Relaxed structures: W2Ir9Pd

In W2Ir9Pd, one Pd atom in 4 was replaced by Ni or Cu. All runs used one cell of 48 atoms, in which the atoms and the lattice relaxed.

W2Ir9Pd (P4/mmm), relaxed in r2SCAN (our DFT code):
{"group": "P4/mmm", "cell": {"a": 3.874, "c": 11.564}, "sites": [["Ir", "1c", 0.5, 0.5, 0], ["Ir", "2e", 0, 0.5, 0.5], ["Ir", "2h", 0.5, 0.5, 0.3352], ["Ir", "4i", 0, 0.5, 0.1723], ["Pd", "1a", 0, 0, 0], ["W", "2g", 0, 0, 0.3268]]}

W2Ir9Pd (P4/mmm), relaxed in PBEsol (our DFT code):
{"group": "P4/mmm", "cell": {"a": 3.859, "c": 11.516}, "sites": [["Ir", "1c", 0.5, 0.5, 0], ["Ir", "2e", 0, 0.5, 0.5], ["Ir", "2h", 0.5, 0.5, 0.3348], ["Ir", "4i", 0, 0.5, 0.1717], ["Pd", "1a", 0, 0, 0], ["W", "2g", 0, 0, 0.3273]]}

W2Ir9Pd (P4/mmm), relaxed in BEEF-vdW (VASP):
{"group": "P4/mmm", "cell": {"a": 3.911, "c": 11.679}, "sites": [["Ir", "1c", 0.5, 0.5, 0], ["Ir", "2e", 0, 0.5, 0.5], ["Ir", "2h", 0.5, 0.5, 0.3355], ["Ir", "4i", 0, 0.5, 0.1727], ["Pd", "1a", 0, 0, 0], ["W", "2g", 0, 0, 0.3273]]}

W2Ir9Pd (P4/mmm), relaxed in HSE06 (our DFT code):
{"group": "P4/mmm", "cell": {"a": 3.853, "c": 11.539}, "sites": [["Ir", "1c", 0.5, 0.5, 0], ["Ir", "2e", 0, 0.5, 0.5], ["Ir", "2h", 0.5, 0.5, 0.3355], ["Ir", "4i", 0, 0.5, 0.1727], ["Pd", "1a", 0, 0, 0], ["W", "2g", 0, 0, 0.3262]]}

Ni substituting for Pd in W2Ir9Pd (P4/mmm), 1 in 4, relaxed in r2SCAN (our DFT code):
{"group": "I4/mmm", "cell": {"a": 7.736, "c": 23.085}, "sites": [["Ir", "8h", 0.2461, 0.2461, 0], ["Ir", "16m", 0.2499, 0.2499, 0.1674], ["Ir", "16n", 0, 0.2476, 0.0852], ["Ir", "16n", 0, 0.2503, 0.2498], ["Ir", "16n", 0, 0.2504, 0.4141], ["Ni", "2a", 0, 0, 0], ["Pd", "2b", 0, 0, 0.5], ["Pd", "4c", 0, 0.5, 0], ["W", "4e", 0, 0, 0.1636], ["W", "4e", 0, 0, 0.3369], ["W", "8g", 0, 0.5, 0.163]]}

Ni substituting for Pd in W2Ir9Pd (P4/mmm), 1 in 4, relaxed in PBEsol (our DFT code):
{"group": "I4/mmm", "cell": {"a": 7.706, "c": 22.99}, "sites": [["Ir", "8h", 0.2468, 0.2468, 0], ["Ir", "16m", 0.2499, 0.2499, 0.1672], ["Ir", "16n", 0, 0.2477, 0.0849], ["Ir", "16n", 0, 0.2503, 0.2499], ["Ir", "16n", 0, 0.2504, 0.4144], ["Ni", "2a", 0, 0, 0], ["Pd", "2b", 0, 0, 0.5], ["Pd", "4c", 0, 0.5, 0], ["W", "4e", 0, 0, 0.1638], ["W", "4e", 0, 0, 0.3366], ["W", "8g", 0, 0.5, 0.1632]]}

Ni substituting for Pd in W2Ir9Pd (P4/mmm), 1 in 4, relaxed in BEEF-vdW (VASP):
{"group": "I4/mmm", "cell": {"a": 7.81, "c": 23.309}, "sites": [["Ir", "8h", 0.2462, 0.2462, 0], ["Ir", "16m", 0.2499, 0.2499, 0.1675], ["Ir", "16n", 0, 0.2476, 0.0853], ["Ir", "16n", 0, 0.2503, 0.2499], ["Ir", "16n", 0, 0.2504, 0.4139], ["Ni", "2a", 0, 0, 0], ["Pd", "2b", 0, 0, 0.5], ["Pd", "4c", 0, 0.5, 0], ["W", "4e", 0, 0, 0.1639], ["W", "4e", 0, 0, 0.3367], ["W", "8g", 0, 0.5, 0.1632]]}

Ni substituting for Pd in W2Ir9Pd (P4/mmm), 1 in 4, relaxed in HSE06 (our DFT code):
{"group": "I4/mmm", "cell": {"a": 7.695, "c": 23.042}, "sites": [["Ir", "8h", 0.2457, 0.2457, 0], ["Ir", "16m", 0.25, 0.25, 0.3325], ["Ir", "16n", 0, 0.2481, 0.0856], ["Ir", "16n", 0, 0.2503, 0.2497], ["Ir", "16n", 0, 0.2504, 0.4139], ["Ni", "2a", 0, 0, 0], ["Pd", "2b", 0, 0, 0.5], ["Pd", "4c", 0, 0.5, 0], ["W", "4e", 0, 0, 0.1633], ["W", "4e", 0, 0, 0.3373], ["W", "8g", 0, 0.5, 0.1627]]}

Cu substituting for Pd in W2Ir9Pd (P4/mmm), 1 in 4, relaxed in r2SCAN (our DFT code):
{"group": "I4/mmm", "cell": {"a": 7.738, "c": 23.104}, "sites": [["Cu", "2a", 0, 0, 0], ["Ir", "8h", 0.2493, 0.2493, 0], ["Ir", "16m", 0.2499, 0.2499, 0.1675], ["Ir", "16n", 0, 0.2488, 0.0854], ["Ir", "16n", 0, 0.2502, 0.2498], ["Ir", "16n", 0, 0.2509, 0.414], ["Pd", "2b", 0, 0, 0.5], ["Pd", "4c", 0, 0.5, 0], ["W", "4e", 0, 0, 0.1632], ["W", "4e", 0, 0, 0.3369], ["W", "8g", 0, 0.5, 0.1631]]}

Cu substituting for Pd in W2Ir9Pd (P4/mmm), 1 in 4, relaxed in PBEsol (our DFT code):
{"group": "I4/mmm", "cell": {"a": 7.708, "c": 23.014}, "sites": [["Cu", "2a", 0, 0, 0], ["Ir", "8h", 0.2493, 0.2493, 0], ["Ir", "16m", 0.2499, 0.2499, 0.1674], ["Ir", "16n", 0, 0.249, 0.0852], ["Ir", "16n", 0, 0.2502, 0.2499], ["Ir", "16n", 0, 0.2508, 0.4143], ["Pd", "2b", 0, 0, 0.5], ["Pd", "4c", 0, 0.5, 0], ["W", "4e", 0, 0, 0.1635], ["W", "4e", 0, 0, 0.3366], ["W", "8g", 0, 0.5, 0.1634]]}

Cu substituting for Pd in W2Ir9Pd (P4/mmm), 1 in 4, relaxed in BEEF-vdW (VASP):
{"group": "I4/mmm", "cell": {"a": 7.813, "c": 23.332}, "sites": [["Cu", "2a", 0, 0, 0], ["Ir", "8h", 0.2491, 0.2491, 0], ["Ir", "16m", 0.2499, 0.2499, 0.1677], ["Ir", "16n", 0, 0.2489, 0.0857], ["Ir", "16n", 0, 0.2502, 0.2498], ["Ir", "16n", 0, 0.2509, 0.4138], ["Pd", "2b", 0, 0, 0.5], ["Pd", "4c", 0, 0.5, 0], ["W", "4e", 0, 0, 0.1635], ["W", "4e", 0, 0, 0.3367], ["W", "8g", 0, 0.5, 0.1634]]}

Cu substituting for Pd in W2Ir9Pd (P4/mmm), 1 in 4, relaxed in HSE06 (our DFT code):
{"group": "I4/mmm", "cell": {"a": 7.701, "c": 23.036}, "sites": [["Cu", "2a", 0, 0, 0], ["Ir", "8h", 0.2495, 0.2495, 0.5], ["Ir", "16m", 0.2498, 0.2498, 0.1676], ["Ir", "16n", 0, 0.2488, 0.0856], ["Ir", "16n", 0, 0.2502, 0.2498], ["Ir", "16n", 0, 0.2511, 0.4138], ["Pd", "2b", 0, 0, 0.5], ["Pd", "4c", 0, 0.5, 0], ["W", "4e", 0, 0, 0.1628], ["W", "4e", 0, 0, 0.3372], ["W", "8g", 0, 0.5, 0.1629]]}
